Computed properties of ScZr3Co8 (R3m)

The starting structure is a calculated one from the Alexandria database (agm003587004).

How was it computed?
Structure relaxed by r2SCAN in our DFT code. Also run on that structure: the hybrid HSE06 (our DFT code). Relaxed separately: PBEsol (our DFT code) and the machine-learned potential MACE-MPA-0.

Computing times, on virtual CPUs of a shared AMD EPYC server
Method | k-points | One run
r2SCAN (our DFT code) | 8×8×8 | 2.8 min on 1 CPU
r2SCAN (VASP) | 8×8×8 | not given
PBEsol (our DFT code) | 8×8×8 | 1.8 min on 1 CPU
LAK (VASP) | 8×8×8 | not given
HSE06 (our DFT code) | 8×8×8 | 3.5 min on 16 CPUs
MACE-MPA-0 | n/a | under 1 s on 1 CPU
One run is the wall time to compute the 12-atom cell from scratch, at fixed geometry with those k-points, plus any analysis of its bands, orbitals and charges, which differs between methods.

The properties listed below are for a state with no moment on Co. HSE06 tends to make a metal's bands too wide and its moments too large, so a GGA is often nearer to measurement. The density of states is a broadened average over interpolated bands, and can be 20% or more from the value at the Fermi level itself. A review of the runs doubts the formation energy and density of states from r2SCAN (our DFT code) and HSE06 (our DFT code), as a missing or small moment may come from starting with too little spin, or none.

Where are the atoms?
The crystal is trigonal (R3m). Its primitive cell in POSCAR format:
ScZr3Co8
1.0
-4.8255 0 0
2.4127 -4.179 0
2.4127 1.393 7.8786
Sc Co Zr
1 8 3
Direct
0.0004 0.0002 0.0006
0.3726 0.6863 0.0589
0.3733 0.1866 0.5599
0.3719 0.4375 0.8094
0.875 0.4375 0.8094
0.3719 0.9344 0.8094
0.374 0.9367 0.3107
0.8734 0.9367 0.3107
0.374 0.4373 0.3107
0.752 0.876 0.628
0.9959 0.4979 0.4938
0.7446 0.3723 0.1169

What does the calculation predict?
Method | Formation energy (eV/atom) | Volume per atom (Å³) | Bulk modulus (GPa) | Density of states within 0.4 eV of E_F (states/eV per atom)
r2SCAN | −0.160 | 13.24 | n/a | 1.20
HSE06 | n/a | n/a | n/a | 0.79
PBEsol | −0.373 | 13.02 | n/a | 1.24
MACE-MPA-0 | −0.324 | 13.84 | 159 | n/a

It has no band gap in r2SCAN, and the states at the Fermi level are mainly Co d. It has none in HSE06 either.

What is known of its stability?
At 0 K, MACE-MPA-0 finds no imaginary vibration in a supercell of 48 atoms.